Orthorhombic YScPdPt from first principles

YScPdPt was derived from YScPdCu (Amm2) by replacing Cu by Pt.

How was it computed?
Structure relaxed by r2SCAN in our DFT code. Relaxed separately: PBEsol (our DFT code).

Computing times, on virtual CPUs of a shared AMD EPYC server
Method | k-points | One run
r2SCAN (our DFT code) | 8×11×11 | 85 s on 1 CPU
PBEsol (our DFT code) | 8×11×11 | 40 s on 1 CPU
rMS-RPBEl (VASP) | 8×11×11 | not given
r2SCAN+SOC (our DFT code) | 8×11×11 | 87 s on 2 CPUs
HSE06 (our DFT code) | 7×9×9 | 67 s on 4 CPUs
One run is the wall time to compute the 4-atom cell from scratch, at fixed geometry with those k-points, plus any analysis of its bands, orbitals and charges, which differs between methods.

The plasma energy is the unscreened one, from the bands' slopes on the Fermi surface, which was sampled on a fine grid of its own, and not on the k-mesh. It is not the plasmon's energy, which is shifted by transitions between bands. Among metals that have been measured, Drude fits to optical data mostly come within 10% of such values for simple and noble metals. They are up to about 40% lower for transition metals and their compounds, and lower still for strongly correlated ones. The mean over directions is a root mean square. Spin-orbit coupling can matter with Pt: in tests on metals with 5d elements, it lowered the plasma energy by 5% typically and 17% at most. The resistivity is only the part that phonons cause in a perfect, ordered crystal, by the Boltzmann equation with harmonic phonons and no thermal expansion. In tests, half of 74 compounds measured 1.1 to 2 times r2SCAN's value, or 1.2 to 2.1 times PBEsol's, in part from their defects. A quarter measured more, carbides often several times as much, and a few about a third less than was computed. Spin-orbit coupling is left out, and can matter with Pt: in tests with Ta, W, Re, Ir and Pt, leaving it out put the resistivity 4 to 36% low. The mean over directions is the inverse of the mean conductivity, and is near a polycrystal's value.

Where are the atoms?
The crystal is orthorhombic (Amm2). Its primitive cell in extended XYZ format, in Å:
4
Lattice="4.4939 0 0 0 1.8048 5.0433 0 -1.8048 5.0433" pbc="T T T"
Sc 2.247 0 7.283
Pt 2.247 0 4.454
Y 0 0 10.06
Pd 0 0 2.713

What does the calculation predict?
Formation energy (eV/atom): r2SCAN gives −1.115, PBEsol gives −1.021
Volume per atom (Å³): r2SCAN gives 20.45, PBEsol gives 19.87
Resistivity from phonons at 300 K (mean over directions), in μΩ cm: r2SCAN gives 20.9, PBEsol gives 20.8
Drude plasma energy (mean over directions), in eV: r2SCAN gives 4.28, PBEsol gives 4.25

It has no band gap in r2SCAN. It has none in HSE06 either.

What is known of its stability?
At 0 K, r2SCAN finds no imaginary vibration in a supercell of 192 atoms.